Relaxed structures: CoZnSb

In CoZnSb, every Zn atom was replaced by Mg, Nb or In. Each began in the structure of CoZnSb, and the atoms and the lattice relaxed within its symmetry.

CoZnSb (F-43m), relaxed in LDA (Quantum ESPRESSO):
{"group": "F-43m", "cell": {"a": 5.753}, "sites": [["Co", "4a", 0, 0, 0], ["Sb", "4d", 0.25, 0.25, 0.75], ["Zn", "4c", 0.25, 0.25, 0.25]]}

CoZnSb (F-43m), relaxed in MS1 (VASP):
{"group": "F-43m", "cell": {"a": 5.814}, "sites": [["Co", "4a", 0, 0, 0], ["Sb", "4d", 0.25, 0.25, 0.75], ["Zn", "4c", 0.25, 0.25, 0.25]]}

CoZnSb (F-43m), relaxed in HSE06 (our DFT code):
{"group": "F-43m", "cell": {"a": 5.834}, "sites": [["Co", "4a", 0, 0, 0], ["Sb", "4d", 0.25, 0.25, 0.75], ["Zn", "4c", 0.25, 0.25, 0.25]]}

CoZnSb (F-43m), relaxed in HISS (our DFT code):
{"group": "F-43m", "cell": {"a": 5.799}, "sites": [["Co", "4a", 0, 0, 0], ["Sb", "4d", 0.25, 0.25, 0.75], ["Zn", "4c", 0.25, 0.25, 0.25]]}

CoMgSb (F-43m), relaxed in PBEsol (our DFT code):
{"group": "F-43m", "cell": {"a": 5.977}, "sites": [["Co", "4a", 0, 0, 0], ["Mg", "4c", 0.25, 0.25, 0.25], ["Sb", "4d", 0.25, 0.25, 0.75]]}

CoMgSb (F-43m), relaxed in LDA (Quantum ESPRESSO):
{"group": "F-43m", "cell": {"a": 5.912}, "sites": [["Co", "4a", 0, 0, 0], ["Mg", "4c", 0.25, 0.25, 0.25], ["Sb", "4d", 0.25, 0.25, 0.75]]}

CoMgSb (F-43m), relaxed in MS1 (VASP):
{"group": "F-43m", "cell": {"a": 5.991}, "sites": [["Co", "4a", 0, 0, 0], ["Mg", "4c", 0.25, 0.25, 0.25], ["Sb", "4d", 0.25, 0.25, 0.75]]}

CoMgSb (F-43m), relaxed in MS2 (GPAW):
{"group": "F-43m", "cell": {"a": 5.981}, "sites": [["Co", "4a", 0, 0, 0], ["Mg", "4c", 0.25, 0.25, 0.25], ["Sb", "4d", 0.25, 0.25, 0.75]]}

CoMgSb (F-43m), relaxed in HSE06 (our DFT code):
{"group": "F-43m", "cell": {"a": 5.975}, "sites": [["Co", "4a", 0, 0, 0], ["Mg", "4c", 0.25, 0.25, 0.25], ["Sb", "4d", 0.25, 0.25, 0.75]]}

CoMgSb (F-43m), relaxed in HISS (our DFT code):
{"group": "F-43m", "cell": {"a": 5.948}, "sites": [["Co", "4a", 0, 0, 0], ["Mg", "4c", 0.25, 0.25, 0.25], ["Sb", "4d", 0.25, 0.25, 0.75]]}

CoNbSb (F-43m), relaxed in r2SCAN (our DFT code):
{"group": "F-43m", "cell": {"a": 5.94}, "sites": [["Co", "4a", 0, 0, 0], ["Nb", "4c", 0.25, 0.25, 0.25], ["Sb", "4d", 0.25, 0.25, 0.75]]}

CoNbSb (F-43m), relaxed in MS1 (VASP):
{"group": "F-43m", "cell": {"a": 5.91}, "sites": [["Co", "4a", 0, 0, 0], ["Nb", "4c", 0.25, 0.25, 0.25], ["Sb", "4d", 0.25, 0.25, 0.75]]}

CoNbSb (F-43m), relaxed in MS2 (GPAW):
{"group": "F-43m", "cell": {"a": 5.902}, "sites": [["Co", "4a", 0, 0, 0], ["Nb", "4c", 0.25, 0.25, 0.25], ["Sb", "4d", 0.25, 0.25, 0.75]]}

CoNbSb (F-43m), relaxed in HSE06 (our DFT code):
{"group": "F-43m", "cell": {"a": 5.903}, "sites": [["Co", "4a", 0, 0, 0], ["Nb", "4c", 0.25, 0.25, 0.25], ["Sb", "4d", 0.25, 0.25, 0.75]]}

CoNbSb (F-43m), relaxed in HISS (our DFT code):
{"group": "F-43m", "cell": {"a": 5.881}, "sites": [["Co", "4a", 0, 0, 0], ["Nb", "4c", 0.25, 0.25, 0.25], ["Sb", "4d", 0.25, 0.25, 0.75]]}

CoInSb (F-43m), relaxed in LDA (Quantum ESPRESSO):
{"group": "F-43m", "cell": {"a": 6.051}, "sites": [["Co", "4a", 0, 0, 0], ["In", "4c", 0.25, 0.25, 0.25], ["Sb", "4d", 0.25, 0.25, 0.75]]}

CoInSb (F-43m), relaxed in MS1 (VASP):
{"group": "F-43m", "cell": {"a": 6.126}, "sites": [["Co", "4a", 0, 0, 0], ["In", "4c", 0.25, 0.25, 0.25], ["Sb", "4d", 0.25, 0.25, 0.75]]}

CoInSb (F-43m), relaxed in MS2 (GPAW):
{"group": "F-43m", "cell": {"a": 6.099}, "sites": [["Co", "4a", 0, 0, 0], ["In", "4c", 0.25, 0.25, 0.25], ["Sb", "4d", 0.25, 0.25, 0.75]]}

CoInSb (F-43m), relaxed in HISS (our DFT code):
{"group": "F-43m", "cell": {"a": 6.058}, "sites": [["Co", "4a", 0, 0, 0], ["In", "4c", 0.25, 0.25, 0.25], ["Sb", "4d", 0.25, 0.25, 0.75]]}

CoNbSb (F-43m), held on the lattice of CoZnSb, spin-polarized, relaxed in r2SCAN (our DFT code):
{"group": "F-43m", "cell": {"a": 5.845}, "sites": [["Co", "4a", 0, 0, 0], ["Nb", "4c", 0.25, 0.25, 0.25], ["Sb", "4d", 0.25, 0.25, 0.75]]}

CoNbSb (F-43m), held on the lattice of CoZnSb, spin-polarized, relaxed in PBEsol (our DFT code):
{"group": "F-43m", "cell": {"a": 5.814}, "sites": [["Co", "4a", 0, 0, 0], ["Nb", "4c", 0.25, 0.25, 0.25], ["Sb", "4d", 0.25, 0.25, 0.75]]}

CoNbSb (F-43m), held on the lattice of CoZnSb, spin-polarized, relaxed in LDA (Quantum ESPRESSO):
{"group": "F-43m", "cell": {"a": 5.753}, "sites": [["Co", "4a", 0, 0, 0], ["Nb", "4c", 0.25, 0.25, 0.25], ["Sb", "4d", 0.25, 0.25, 0.75]]}

CoNbSb (F-43m), held on the lattice of CoZnSb, spin-polarized, relaxed in MS1 (VASP):
{"group": "F-43m", "cell": {"a": 5.814}, "sites": [["Co", "4a", 0, 0, 0], ["Nb", "4c", 0.25, 0.25, 0.25], ["Sb", "4d", 0.25, 0.25, 0.75]]}

CoNbSb (F-43m), held on the lattice of CoZnSb, spin-polarized, relaxed in MS2 (GPAW):
{"group": "F-43m", "cell": {"a": 5.806}, "sites": [["Co", "4a", 0, 0, 0], ["Nb", "4c", 0.25, 0.25, 0.25], ["Sb", "4d", 0.25, 0.25, 0.75]]}

CoNbSb (F-43m), held on the lattice of CoZnSb, spin-polarized, relaxed in HSE06 (our DFT code):
{"group": "F-43m", "cell": {"a": 5.834}, "sites": [["Co", "4a", 0, 0, 0], ["Nb", "4c", 0.25, 0.25, 0.25], ["Sb", "4d", 0.25, 0.25, 0.75]]}

CoNbSb (F-43m), held on the lattice of CoZnSb, spin-polarized, relaxed in HISS (our DFT code):
{"group": "F-43m", "cell": {"a": 5.799}, "sites": [["Co", "4a", 0, 0, 0], ["Nb", "4c", 0.25, 0.25, 0.25], ["Sb", "4d", 0.25, 0.25, 0.75]]}
